Relaxed structures: Y2TaNbO8

Biaxial strain was applied to Y2TaNbO8 in the (100) plane. Positive strain is tensile. The atoms and the rest of the lattice relaxed, so that the only stress is the imposed one.

Y2TaNbO8 (P-4m2), unstable to distortion according to a learned potential, relaxed in PBEsol (Quantum ESPRESSO):
{"group": "P-4m2", "cell": {"a": 3.99, "c": 10.968}, "sites": [["Nb", "1c", 0.5, 0.5, 0.5], ["O", "2e", 0, 0, 0.1791], ["O", "2f", 0.5, 0.5, 0.3215], ["O", "2g", 0, 0.5, 0.0253], ["O", "2g", 0, 0.5, 0.4744], ["Ta", "1a", 0, 0, 0], ["Y", "2g", 0, 0.5, 0.2505]]}

Y2TaNbO8 (P-4m2), -0.5% biaxial strain in the (100) plane, relaxed in PBEsol (Quantum ESPRESSO):
{"group": "Pmm2", "cell": {"a": 3.97, "b": 4.003, "c": 10.913}, "sites": [["Nb", "1c", 0.5, 0, 0.2504], ["O", "1a", 0, 0, 0.2248], ["O", "1a", 0, 0, 0.7753], ["O", "1b", 0, 0.5, 0.5704], ["O", "1b", 0, 0.5, 0.9298], ["O", "1c", 0.5, 0, 0.0711], ["O", "1c", 0.5, 0, 0.4292], ["O", "1d", 0.5, 0.5, 0.2756], ["O", "1d", 0.5, 0.5, 0.725], ["Ta", "1b", 0, 0.5, 0.7503], ["Y", "1a", 0, 0, 0.9996], ["Y", "1d", 0.5, 0.5, 0.4985]]}

Y2TaNbO8 (P-4m2), -1% biaxial strain in the (100) plane, relaxed in PBEsol (Quantum ESPRESSO):
{"group": "Pmm2", "cell": {"a": 3.95, "b": 4.016, "c": 10.858}, "sites": [["Nb", "1c", 0.5, 0, 0.2508], ["O", "1a", 0, 0, 0.2252], ["O", "1a", 0, 0, 0.7753], ["O", "1b", 0, 0.5, 0.57], ["O", "1b", 0, 0.5, 0.9306], ["O", "1c", 0.5, 0, 0.0707], ["O", "1c", 0.5, 0, 0.4299], ["O", "1d", 0.5, 0.5, 0.2755], ["O", "1d", 0.5, 0.5, 0.7253], ["Ta", "1b", 0, 0.5, 0.7507], ["Y", "1a", 0, 0, 0.9986], ["Y", "1d", 0.5, 0.5, 0.4975]]}

Y2TaNbO8 (P-4m2), -1.5% biaxial strain in the (100) plane, relaxed in PBEsol (Quantum ESPRESSO):
{"group": "Pmm2", "cell": {"a": 3.93, "b": 4.03, "c": 10.803}, "sites": [["Nb", "1c", 0.5, 0, 0.2511], ["O", "1a", 0, 0, 0.2255], ["O", "1a", 0, 0, 0.7752], ["O", "1b", 0, 0.5, 0.5696], ["O", "1b", 0, 0.5, 0.9314], ["O", "1c", 0.5, 0, 0.0703], ["O", "1c", 0.5, 0, 0.4307], ["O", "1d", 0.5, 0.5, 0.2754], ["O", "1d", 0.5, 0.5, 0.7256], ["Ta", "1b", 0, 0.5, 0.7511], ["Y", "1a", 0, 0, 0.9977], ["Y", "1d", 0.5, 0.5, 0.4965]]}

Y2TaNbO8 (P-4m2), -1.5% biaxial strain in the (100) plane, other dimensions held, relaxed in PBEsol (Quantum ESPRESSO):
{"group": "Pmm2", "cell": {"a": 3.93, "b": 3.99, "c": 10.803}, "sites": [["Nb", "1c", 0.5, 0, 0.2507], ["O", "1a", 0, 0, 0.2251], ["O", "1a", 0, 0, 0.7752], ["O", "1b", 0, 0.5, 0.5695], ["O", "1b", 0, 0.5, 0.9311], ["O", "1c", 0.5, 0, 0.0703], ["O", "1c", 0.5, 0, 0.4304], ["O", "1d", 0.5, 0.5, 0.2753], ["O", "1d", 0.5, 0.5, 0.7251], ["Ta", "1b", 0, 0.5, 0.7507], ["Y", "1a", 0, 0, 0.9989], ["Y", "1d", 0.5, 0.5, 0.4977]]}
